Relaxed structures: Hf2Cr3Mn

In Hf2Cr3Mn, every Cr atom was replaced by Ti, V or W. Each began in the structure of Hf2Cr3Mn, and the atoms and the lattice relaxed within its symmetry.

Hf2Cr3Mn (R-3m), relaxed in optPBE-vdW (VASP):
{"group": "R-3m", "cell": {"a": 4.986, "c": 12.24}, "sites": [["Cr", "9d", 0, 0.5, 0.5], ["Hf", "6c", 0, 0, 0.3746], ["Mn", "3a", 0, 0, 0]]}

Hf2Cr3Mn (R-3m), relaxed in SCAN (VASP):
{"group": "R-3m", "cell": {"a": 4.919, "c": 12.063}, "sites": [["Cr", "9d", 0, 0.5, 0.5], ["Hf", "6c", 0, 0, 0.3746], ["Mn", "3a", 0, 0, 0]]}

Hf2Ti3Mn (R-3m), unstable to distortion according to a learned potential, relaxed in PBEsol (our DFT code):
{"group": "R-3m", "cell": {"a": 5.537, "c": 11.397}, "sites": [["Hf", "6c", 0, 0, 0.3757], ["Mn", "3a", 0, 0, 0], ["Ti", "9d", 0, 0.5, 0.5]]}

Hf2Ti3Mn (R-3m), unstable to distortion according to a learned potential, relaxed in AM05 (VASP):
{"group": "R-3m", "cell": {"a": 5.531, "c": 11.402}, "sites": [["Hf", "6c", 0, 0, 0.3756], ["Mn", "3a", 0, 0, 0], ["Ti", "9d", 0, 0.5, 0.5]]}

Hf2Ti3Mn (R-3m), unstable to distortion according to a learned potential, relaxed in optPBE-vdW (VASP):
{"group": "R-3m", "cell": {"a": 5.611, "c": 11.559}, "sites": [["Hf", "6c", 0, 0, 0.3757], ["Mn", "3a", 0, 0, 0], ["Ti", "9d", 0, 0.5, 0.5]]}

Hf2Ti3Mn (R-3m), unstable to distortion according to a learned potential, relaxed in SCAN (VASP):
{"group": "R-3m", "cell": {"a": 5.594, "c": 11.285}, "sites": [["Hf", "6c", 0, 0, 0.3766], ["Mn", "3a", 0, 0, 0], ["Ti", "9d", 0, 0.5, 0.5]]}

Hf2Ti3Mn (R-3m), unstable to distortion according to a learned potential, relaxed in HSE06 (our DFT code):
{"group": "R-3m", "cell": {"a": 5.649, "c": 11.313}, "sites": [["Hf", "6c", 0, 0, 0.3766], ["Mn", "3a", 0, 0, 0], ["Ti", "9d", 0, 0.5, 0.5]]}

Hf2V3Mn (R-3m), relaxed in AM05 (VASP):
{"group": "R-3m", "cell": {"a": 5.147, "c": 11.838}, "sites": [["Hf", "6c", 0, 0, 0.3739], ["Mn", "3a", 0, 0, 0], ["V", "9d", 0, 0.5, 0.5]]}

Hf2V3Mn (R-3m), relaxed in optPBE-vdW (VASP):
{"group": "R-3m", "cell": {"a": 5.223, "c": 11.976}, "sites": [["Hf", "6c", 0, 0, 0.3739], ["Mn", "3a", 0, 0, 0], ["V", "9d", 0, 0.5, 0.5]]}

Hf2V3Mn (R-3m), relaxed in SCAN (VASP):
{"group": "R-3m", "cell": {"a": 5.211, "c": 11.68}, "sites": [["Hf", "6c", 0, 0, 0.3736], ["Mn", "3a", 0, 0, 0], ["V", "9d", 0, 0.5, 0.5]]}

Hf2W3Mn (R-3m), relaxed in PBEsol (our DFT code):
{"group": "R-3m", "cell": {"a": 5.284, "c": 12.509}, "sites": [["Hf", "6c", 0, 0, 0.3742], ["Mn", "3a", 0, 0, 0], ["W", "9d", 0, 0.5, 0.5]]}

Hf2W3Mn (R-3m), relaxed in AM05 (VASP):
{"group": "R-3m", "cell": {"a": 5.257, "c": 12.491}, "sites": [["Hf", "6c", 0, 0, 0.3742], ["Mn", "3a", 0, 0, 0], ["W", "9d", 0, 0.5, 0.5]]}

Hf2W3Mn (R-3m), relaxed in optPBE-vdW (VASP):
{"group": "R-3m", "cell": {"a": 5.351, "c": 12.636}, "sites": [["Hf", "6c", 0, 0, 0.3742], ["Mn", "3a", 0, 0, 0], ["W", "9d", 0, 0.5, 0.5]]}

Hf2W3Mn (R-3m), relaxed in SCAN (VASP):
{"group": "R-3m", "cell": {"a": 5.259, "c": 12.477}, "sites": [["Hf", "6c", 0, 0, 0.374], ["Mn", "3a", 0, 0, 0], ["W", "9d", 0, 0.5, 0.5]]}

Hf2W3Mn (R-3m), relaxed in HSE06 (our DFT code):
{"group": "R-3m", "cell": {"a": 5.339, "c": 12.443}, "sites": [["Hf", "6c", 0, 0, 0.3745], ["Mn", "3a", 0, 0, 0], ["W", "9d", 0, 0.5, 0.5]]}

Hf2W3Mn (R-3m), held on the lattice of Hf2Cr3Mn, relaxed in r2SCAN (our DFT code):
{"group": "R-3m", "cell": {"a": 4.962, "c": 12.152}, "sites": [["Hf", "6c", 0, 0, 0.3736], ["Mn", "3a", 0, 0, 0], ["W", "9d", 0, 0.5, 0.5]]}

Hf2W3Mn (R-3m), held on the lattice of Hf2Cr3Mn, relaxed in PBEsol (our DFT code):
{"group": "R-3m", "cell": {"a": 4.927, "c": 12.091}, "sites": [["Hf", "6c", 0, 0, 0.3736], ["Mn", "3a", 0, 0, 0], ["W", "9d", 0, 0.5, 0.5]]}

Hf2W3Mn (R-3m), held on the lattice of Hf2Cr3Mn, relaxed in AM05 (VASP):
{"group": "R-3m", "cell": {"a": 4.909, "c": 12.073}, "sites": [["Hf", "6c", 0, 0, 0.3735], ["Mn", "3a", 0, 0, 0], ["W", "9d", 0, 0.5, 0.5]]}

Hf2W3Mn (R-3m), held on the lattice of Hf2Cr3Mn, relaxed in optPBE-vdW (VASP):
{"group": "R-3m", "cell": {"a": 4.986, "c": 12.24}, "sites": [["Hf", "6c", 0, 0, 0.3736], ["Mn", "3a", 0, 0, 0], ["W", "9d", 0, 0.5, 0.5]]}

Hf2W3Mn (R-3m), held on the lattice of Hf2Cr3Mn, relaxed in SCAN (VASP):
{"group": "R-3m", "cell": {"a": 4.92, "c": 12.063}, "sites": [["Hf", "6c", 0, 0, 0.3735], ["Mn", "3a", 0, 0, 0], ["W", "9d", 0, 0.5, 0.5]]}

Hf2W3Mn (R-3m), held on the lattice of Hf2Cr3Mn, relaxed in HSE06 (our DFT code):
{"group": "R-3m", "cell": {"a": 4.95, "c": 12.072}, "sites": [["Hf", "6c", 0, 0, 0.3735], ["Mn", "3a", 0, 0, 0], ["W", "9d", 0, 0.5, 0.5]]}
